Relaxed structures: Na6Cl5I

Biaxial strain was applied to Na6Cl5I in the (001) plane. Positive strain is tensile. The atoms and the rest of the lattice relaxed, so that the only stress is the imposed one.

Na6Cl5I (Cmmm), +0.5% biaxial strain in the (001) plane, relaxed in PBEsol (VASP):
{"group": "Cmmm", "cell": {"a": 5.821, "b": 17.251, "c": 5.772}, "sites": [["Cl", "2b", 0, 0.5, 0], ["Cl", "4i", 0, 0.1701, 0], ["Cl", "4j", 0, 0.3347, 0.5], ["I", "2d", 0, 0, 0.5], ["Na", "2a", 0, 0, 0], ["Na", "2c", 0, 0.5, 0.5], ["Na", "4i", 0, 0.3351, 0], ["Na", "4j", 0, 0.1781, 0.5]]}

Na6Cl5I (Cmmm), +1% biaxial strain in the (001) plane, relaxed in PBEsol (VASP):
{"group": "Cmmm", "cell": {"a": 5.85, "b": 17.337, "c": 5.761}, "sites": [["Cl", "2b", 0, 0.5, 0], ["Cl", "4i", 0, 0.1702, 0], ["Cl", "4j", 0, 0.3346, 0.5], ["I", "2d", 0, 0, 0.5], ["Na", "2a", 0, 0, 0], ["Na", "2c", 0, 0.5, 0.5], ["Na", "4i", 0, 0.335, 0], ["Na", "4j", 0, 0.1781, 0.5]]}

Na6Cl5I (Cmmm), +1.5% biaxial strain in the (001) plane, relaxed in PBEsol (VASP):
{"group": "Cmmm", "cell": {"a": 5.879, "b": 17.423, "c": 5.749}, "sites": [["Cl", "2b", 0, 0.5, 0], ["Cl", "4i", 0, 0.1703, 0], ["Cl", "4j", 0, 0.3345, 0.5], ["I", "2d", 0, 0, 0.5], ["Na", "2a", 0, 0, 0], ["Na", "2c", 0, 0.5, 0.5], ["Na", "4i", 0, 0.335, 0], ["Na", "4j", 0, 0.1781, 0.5]]}

Na6Cl5I (Cmmm), +1.5% biaxial strain in the (001) plane, other dimensions held, relaxed in PBEsol (VASP):
{"group": "Cmmm", "cell": {"a": 5.879, "b": 17.423, "c": 5.784}, "sites": [["Cl", "2b", 0, 0.5, 0], ["Cl", "4i", 0, 0.1703, 0], ["Cl", "4j", 0, 0.3344, 0.5], ["I", "2d", 0, 0, 0.5], ["Na", "2a", 0, 0, 0], ["Na", "2c", 0, 0.5, 0.5], ["Na", "4i", 0, 0.335, 0], ["Na", "4j", 0, 0.1781, 0.5]]}
